Pb3Sn2Se4Te (R3m)

The starting structure is that of PbSe (Fm-3m), with 1/5 of the Se replaced by Te and 2/5 of the Pb replaced by Sn in one ordered arrangement.

Method
r2SCAN: meta-GGA DFT (our DFT code), gave the structure
HSE06: hybrid DFT (our DFT code), relaxed for itself
PBEsol: plane-wave DFT (our DFT code), relaxed for itself

Computing times, on virtual CPUs of a shared AMD EPYC server
Method | k-points | One run
r2SCAN (our DFT code) | 7×7×7 | 3.4 min on 1 CPU
PBEsol (our DFT code) | 7×7×7 | 2.1 min on 1 CPU
mBEEF (VASP) | 7×7×7 | not given
LAK (VASP) | 7×7×7 | not given
HSE06 (our DFT code) | 4×4×4 | 69 s on 4 CPUs
HISS (our DFT code) | 4×4×4 | 1.7 min on 4 CPUs
One run is the wall time to compute the 10-atom cell from scratch, at fixed geometry with those k-points, plus any analysis of its bands, orbitals and charges, which differs between methods. Semilocal runs correct the energies, forces and stresses of HSE06 (our DFT code) and HISS (our DFT code) for a coarse k-mesh, and a single run's time leaves them out.

Spin-orbit coupling is left out of the properties listed below, though the crystal holds Pb and Te. The HSE06 k-mesh is coarse, which can put its gap about 0.05 eV off. A review of the runs doubts the band gap from r2SCAN (our DFT code), mBEEF (VASP), LAK (VASP), HSE06 (our DFT code) and HISS (our DFT code), as the cell's symmetry or starting geometry may have kept it from a lower structure.

Structure
{"space_group": "R3m (No. 160, hexagonal axes)", "abc_angstrom": [4.37, 4.37, 53.957], "angles": [90, 90, 120], "sites": [["Se", "3a", 0, 0, 0.2967], ["Se", "3a", 0, 0, 0.9007], ["Se", "3a", 0, 0, 0.5044], ["Se", "3a", 0, 0, 0.1044], ["Sn", "3a", 0, 0, 0.5961], ["Sn", "3a", 0, 0, 0.1998], ["Te", "3a", 0, 0, 0.7003], ["Pb", "3a", 0, 0, 0.9939], ["Pb", "3a", 0, 0, 0.8016], ["Pb", "3a", 0, 0, 0.402]]}

Sn has 6 Se at 2.96 to 3.12 Å.

Stability
The polar vibrations of monochalcogenides of Ge, Sn or Pb are sensitive to the pseudopotential, the basis and, with a narrow gap or none, the k-mesh. Under one functional, two programs can differ on them by tens of cm⁻¹, and even on whether the cell is stable, so a difference between methods needn't come from the functional. At 0 K, r2SCAN finds it unstable, with imaginary vibration at the zone centre (down to 28i cm⁻¹), though PBEsol finds no imaginary vibration at the zone centre.

Properties
Property | r2SCAN | HSE06 | PBEsol
Band gap (eV) | 0.39 | 0.48 | n/a
Formation energy (eV/atom) | −0.528 | −0.485 | −0.462
Volume per atom (Å³) | 29.74 | 29.61 | 28.48
Bulk modulus (GPa) | n/a | n/a | 52
Harmonic-mean electron mass (m_e) | 0.171 | 0.154 | n/a
Harmonic-mean hole mass (m_e) | 0.12 | 0.11 | n/a

In r2SCAN the gap is direct; the conduction edge is mainly Pb p and Sn p.